Relaxed structures: Ga2PSb

Films of Ga2PSb with (11-20) faces were cut to different thicknesses. Each has the bulk's composition, and bare surfaces. The in-plane lattice was held at the bulk's, and all atoms relaxed.

The (11-20) surface of Ga2PSb (P3m1), 4.1 Å film, relaxed in PBE (VASP):
8
Lattice="6.8357 0 0 0 7.1557 0 0 0 15.0657" pbc="T T F"
Sb 0.976 3.698 6.037
P 4.421 5.845 6.563
Ga 3.361 3.849 7.18
Ga 6.624 5.691 7.303
Ga 6.624 2.113 7.762
Ga 3.361 0.271 7.885
P 4.421 2.267 8.503
Sb 0.976 0.12 9.028

The (11-20) surface of Ga2PSb (P3m1), 6.2 Å film, relaxed in PBE (VASP):
12
Lattice="6.8357 0 0 0 7.1557 0 0 0 17.1314" pbc="T T F"
Sb 0.89 3.363 6.108
P 4.321 6.027 6.479
Ga 6.591 5.617 6.844
Ga 3.34 3.943 6.983
Sb 0.975 0.089 8.566
P 4.369 2.397 8.566
Ga 6.799 2.609 8.566
Ga 3.719 7.097 8.566
Ga 3.34 3.943 10.148
Ga 6.591 5.617 10.288
P 4.321 6.027 10.652
Sb 0.89 3.363 11.024

The (11-20) surface of Ga2PSb (P3m1), 8.3 Å film, relaxed in PBE (VASP):
16
Lattice="6.8357 0 0 0 7.1557 0 0 0 19.1971" pbc="T T F"
Sb 0.894 3.429 5.971
P 4.313 5.975 6.625
Ga 6.58 5.559 6.972
Ga 3.264 3.917 7.086
Ga 6.762 2.523 8.325
Sb 0.935 0.068 8.638
P 4.355 2.384 8.559
Ga 3.661 7.154 8.598
Sb 0.935 3.645 10.559
Ga 3.661 3.576 10.599
P 4.355 5.962 10.638
Ga 6.762 6.1 10.873
Ga 3.264 0.339 12.111
Ga 6.58 1.981 12.225
P 4.313 2.398 12.572
Sb 0.894 7.007 13.226
